Relaxed structures: CrRuIr6

In CrRuIr6, one Ir atom in 24 (site 1 of 2) was replaced by Co or Ag. All runs used one cell of 32 atoms, in which the atoms and the lattice relaxed.

CrRuIr6 (P4/mmm), spin-polarized, relaxed in r2SCAN:
{"group": "P4/mmm", "cell": {"a": 5.401, "c": 3.823}, "sites": [["Cr", "1a", 0, 0, 0], ["Ir", "2f", 0, 0.5, 0], ["Ir", "4k", 0.2504, 0.2504, 0.5], ["Ru", "1c", 0.5, 0.5, 0]]}

CrRuIr6 (P4/mmm), spin-polarized, relaxed in PBEsol:
{"group": "P4/mmm", "cell": {"a": 5.366, "c": 3.792}, "sites": [["Cr", "1a", 0, 0, 0], ["Ir", "2f", 0, 0.5, 0], ["Ir", "4k", 0.2478, 0.2478, 0.5], ["Ru", "1c", 0.5, 0.5, 0]]}

Co substituting for Ir (site 1 of 2) in CrRuIr6 (P4/mmm), 1 in 24, spin-polarized, relaxed in r2SCAN:
{"group": "Fmmm", "cell": {"a": 10.777, "b": 10.793, "c": 15.256}, "sites": [["Co", "4a", 0, 0, 0], ["Cr", "8c", 0, 0.25, 0.25], ["Cr", "8h", 0, 0.25, 0.5], ["Ir", "4b", 0, 0, 0.5], ["Ir", "8e", 0.25, 0.25, 0], ["Ir", "8f", 0.25, 0.25, 0.25], ["Ir", "8i", 0, 0, 0.2494], ["Ir", "32p", 0.1244, 0.1243, 0.124], ["Ir", "32p", 0.1252, 0.1251, 0.3745], ["Ru", "8d", 0.25, 0, 0.25], ["Ru", "8g", 0.2482, 0, 0]]}

Co substituting for Ir (site 1 of 2) in CrRuIr6 (P4/mmm), 1 in 24, spin-polarized, relaxed in PBEsol:
{"group": "Fmmm", "cell": {"a": 10.708, "b": 10.718, "c": 15.102}, "sites": [["Co", "4a", 0, 0, 0], ["Cr", "8c", 0, 0.25, 0.25], ["Cr", "8h", 0, 0.248, 0], ["Ir", "4b", 0, 0, 0.5], ["Ir", "8e", 0.25, 0.25, 0], ["Ir", "8f", 0.25, 0.25, 0.25], ["Ir", "8i", 0, 0, 0.2492], ["Ir", "32p", 0.1226, 0.1252, 0.1234], ["Ir", "32p", 0.1239, 0.1261, 0.3748], ["Ru", "8d", 0.25, 0, 0.25], ["Ru", "8g", 0.2483, 0, 0]]}

Ag substituting for Ir (site 1 of 2) in CrRuIr6 (P4/mmm), 1 in 24, spin-polarized, relaxed in r2SCAN:
{"group": "Fmmm", "cell": {"a": 10.817, "b": 10.837, "c": 15.32}, "sites": [["Ag", "4a", 0, 0, 0], ["Cr", "8c", 0, 0.25, 0.25], ["Cr", "8h", 0, 0.2456, 0.5], ["Ir", "4b", 0, 0, 0.5], ["Ir", "8e", 0.25, 0.25, 0], ["Ir", "8f", 0.25, 0.25, 0.25], ["Ir", "8i", 0, 0, 0.2489], ["Ir", "32p", 0.1255, 0.1245, 0.3748], ["Ir", "32p", 0.1261, 0.1268, 0.1273], ["Ru", "8d", 0.25, 0, 0.25], ["Ru", "8g", 0.2451, 0, 0.5]]}

Ag substituting for Ir (site 1 of 2) in CrRuIr6 (P4/mmm), 1 in 24, spin-polarized, relaxed in PBEsol:
{"group": "Fmmm", "cell": {"a": 10.746, "b": 10.771, "c": 15.185}, "sites": [["Ag", "4a", 0, 0, 0], ["Cr", "8c", 0, 0.25, 0.25], ["Cr", "8h", 0, 0.2445, 0.5], ["Ir", "4b", 0, 0, 0.5], ["Ir", "8e", 0.25, 0.25, 0], ["Ir", "8f", 0.25, 0.25, 0.25], ["Ir", "8i", 0, 0, 0.249], ["Ir", "32p", 0.1241, 0.1258, 0.3749], ["Ir", "32p", 0.1251, 0.1277, 0.1273], ["Ru", "8d", 0.25, 0, 0.25], ["Ru", "8g", 0.2461, 0, 0.5]]}
